Relaxed structures: ZnGa2Te4

In ZnGa2Te4, one Ga atom in 10 (site 1 of 2) was replaced by Cd or Pb. All runs used one cell of 35 atoms, in which the atoms and the lattice relaxed.

Cd substituting for Ga (site 1 of 2) in ZnGa2Te4 (I-4), 1 in 10, relaxed in PBE (VASP):
{"group": "I-4", "cell": {"a": 13.599, "c": 12.038}, "sites": [["Cd", "2b", 0, 0, 0.5], ["Ga", "2d", 0, 0.5, 0.75], ["Ga", "8g", 0.0971, 0.2035, 0.2493], ["Ga", "8g", 0.1019, 0.7015, 0.999], ["Te", "8g", 0.0433, 0.8476, 0.866], ["Te", "8g", 0.0438, 0.361, 0.1295], ["Te", "8g", 0.0552, 0.3401, 0.6349], ["Te", "8g", 0.0635, 0.8457, 0.3594], ["Te", "8g", 0.2419, 0.2487, 0.8678], ["Zn", "2a", 0, 0, 0], ["Zn", "8g", 0.0974, 0.6996, 0.4992]]}

Pb substituting for Ga (site 1 of 2) in ZnGa2Te4 (I-4), 1 in 10, relaxed in PBE (VASP):
{"group": "I-4", "cell": {"a": 13.706, "c": 12.078}, "sites": [["Ga", "2d", 0, 0.5, 0.75], ["Ga", "8g", 0.0983, 0.2054, 0.2455], ["Ga", "8g", 0.1022, 0.7006, 0.9983], ["Pb", "2b", 0, 0, 0.5], ["Te", "8g", 0.0437, 0.361, 0.1276], ["Te", "8g", 0.0456, 0.8482, 0.8671], ["Te", "8g", 0.055, 0.3412, 0.6358], ["Te", "8g", 0.0666, 0.8373, 0.3507], ["Te", "8g", 0.2446, 0.2488, 0.8683], ["Zn", "2a", 0, 0, 0], ["Zn", "8g", 0.097, 0.6974, 0.5016]]}
